Relaxed structures: TiMoCo4

A uniaxial stress strained TiMoCo4 along [111]. Positive strain is tensile. The atoms and the rest of the lattice relaxed, so that the only stress is the imposed one.

TiMoCo4 (F-43m), +0.5% uniaxial strain along [111], relaxed in PBEsol (GPAW):
{"group": "R3m", "cell": {"a": 4.625, "c": 11.401}, "sites": [["Co", "3a", 0, 0, 0.6245], ["Co", "9b", 0.0012, 0.5006, 0.1252], ["Mo", "3a", 0, 0, 0.0002], ["Ti", "3a", 0, 0, 0.2498]]}

TiMoCo4 (F-43m), +1% uniaxial strain along [111], relaxed in PBEsol (GPAW):
{"group": "R3m", "cell": {"a": 4.619, "c": 11.458}, "sites": [["Co", "3a", 0, 0, 0.6245], ["Co", "9b", 0.0012, 0.5006, 0.1252], ["Mo", "3a", 0, 0, 0.0004], ["Ti", "3a", 0, 0, 0.2497]]}

TiMoCo4 (F-43m), +1.5% uniaxial strain along [111], relaxed in PBEsol (GPAW):
{"group": "R3m", "cell": {"a": 4.614, "c": 11.514}, "sites": [["Co", "3a", 0, 0, 0.6245], ["Co", "9b", 0.0012, 0.5006, 0.1251], ["Mo", "3a", 0, 0, 0.0007], ["Ti", "3a", 0, 0, 0.2495]]}

TiMoCo4 (F-43m), +1.5% uniaxial strain along [111], other dimensions held, relaxed in PBEsol (GPAW):
{"group": "R3m", "cell": {"a": 4.631, "c": 11.514}, "sites": [["Co", "3a", 0, 0, 0.6244], ["Co", "9b", 0.0012, 0.5006, 0.1251], ["Mo", "3a", 0, 0, 0.0006], ["Ti", "3a", 0, 0, 0.2496]]}
